Orthorhombic Sr2Si3Ge from first principles

This crystal was built from Sr2Al3Ge (Pmm2) by replacing Al by Si.

Method
We optimised the atoms and lattice with plane-wave r2SCAN, keeping the symmetry. For comparison we relaxed it with PBEsol.

Computing times, on virtual CPUs of a shared AMD EPYC server
Method | k-points | One run
r2SCAN | 8×8×5 | 58 s on 1 CPU
PBEsol | 8×8×5 | 48 s on 1 CPU
r2SCAN+D3(BJ) | 8×8×5 | 37 s on 1 CPU
HSE06 | 7×7×4 | 1.8 min on 2 CPUs
One run is the wall time to compute the 6-atom cell from scratch, at fixed geometry with those k-points, plus any analysis of its bands, orbitals and charges, which differs between methods.

The plasma energy is the unscreened one, from the bands' slopes on the Fermi surface, which was sampled on a fine grid of its own, and not on the k-mesh. It is not the plasmon's energy, which is shifted by transitions between bands. Among metals that have been measured, Drude fits to optical data mostly come within 10% of such values for simple and noble metals. They are up to about 40% lower for transition metals and their compounds, and lower still for strongly correlated ones. The mean over directions is a root mean square. The resistivity is only the part that phonons cause in a perfect, ordered crystal, by the Boltzmann equation with harmonic phonons and no thermal expansion. In tests, half of 74 compounds measured 1.1 to 2 times r2SCAN's value, or 1.2 to 2.1 times PBEsol's, in part from their defects. A quarter measured more, carbides often several times as much, and a few about a third less than was computed. The mean over directions is the inverse of the mean conductivity, and is near a polycrystal's value.

Properties
Property | Method and value
Formation energy (eV/atom) | r2SCAN gives −0.394, PBEsol gives −0.404
Volume per atom (Å³) | r2SCAN gives 24.17, PBEsol gives 23.11
Resistivity from phonons at 300 K (mean over directions), in μΩ cm | PBEsol gives 40.9
Drude plasma energy (mean over directions), in eV | r2SCAN gives 4.73, PBEsol gives 4.99

It has no band gap in r2SCAN. It has none in HSE06 either.

Stability
At 0 K, PBEsol finds no imaginary vibration in a supercell of 108 atoms, though the machine-learned potential PET-OMat-S finds it unstable, with imaginary vibration in a supercell of 24 atoms (down to 39i cm⁻¹).

Structure
Orthorhombic, Pmm2 (No. 25), with a = 3.968 Å, b = 4.600 Å, c = 7.943 Å
Si 1b (0, 1/2, 0.349), 1b (0, 1/2, 0.651), 1d (1/2, 1/2, 0.814)
Ge 1d (1/2, 1/2, 0.174)
Sr 1a (0, 0, 0.995), 1c (1/2, 0, 0.499)